Crystal record: AuGaTe3 (P-1)

The starting structure is a calculated one from the Alexandria database (agm005876419).

We optimised the atoms and lattice with plane-wave PBEsol in our DFT code, keeping the symmetry. For comparison we relaxed it with the machine-learned potential PET-OMat-S+D3(BJ).

Computing times, on virtual CPUs of a shared AMD EPYC server
Method | k-points | One run
PBEsol (our DFT code) | 4×4×4 | 57 s on 1 CPU
r2SCAN (VASP) | 4×4×4 | not given
mBEEF (VASP) | 4×4×4 | not given
HSE06 (our DFT code) | 3×3×3 | 57 s on 2 CPUs
PET-OMat-S+D3(BJ) | n/a | under 1 s on 1 CPU
One run is the wall time to compute the 10-atom cell from scratch, at fixed geometry with those k-points, plus any analysis of its bands, orbitals and charges, which differs between methods. Semilocal runs correct the energies, forces and stresses of HSE06 (our DFT code) for a coarse k-mesh, and a single run's time leaves them out.

The crystal is triclinic (P-1). Its primitive cell in fractional coordinates:
a, b, c = 6.623, 7.08, 6.968 Å; α, β, γ = 67.01°, 85.62°, 73.65°
Ga 0.1823 0.2913 0.5806
Ga 0.8177 0.7087 0.4194
Te 0.2038 0.6704 0.5549
Te 0.7962 0.3296 0.4451
Te 0.2655 0.9626 0.9426
Te 0.7345 0.0374 0.0574
Te 0.3365 0.3288 0.2149
Te 0.6635 0.6712 0.7851
Au 0.0165 0.1997 0.1474
Au 0.9835 0.8003 0.8526

Ga has 4 Te at 2.61 to 2.70 Å.

Formation energy (eV/atom): PBEsol gives −0.104, PET-OMat-S+D3(BJ) gives −0.112
Volume per atom (Å³): PBEsol gives 28.84, PET-OMat-S+D3(BJ) gives 28.31
Bulk modulus (GPa): PBEsol gives 21, PET-OMat-S+D3(BJ) gives 31
Shear modulus (GPa): PBEsol gives 10, PET-OMat-S+D3(BJ) gives 14
Debye temperature from elasticity (K): PBEsol gives 128, PET-OMat-S+D3(BJ) gives 148
Highest TO phonon at Γ (cm⁻¹): PBEsol gives 225, PET-OMat-S+D3(BJ) gives 228

It has no band gap in PBEsol.

At 0 K, PBEsol finds no imaginary vibration at the zone centre.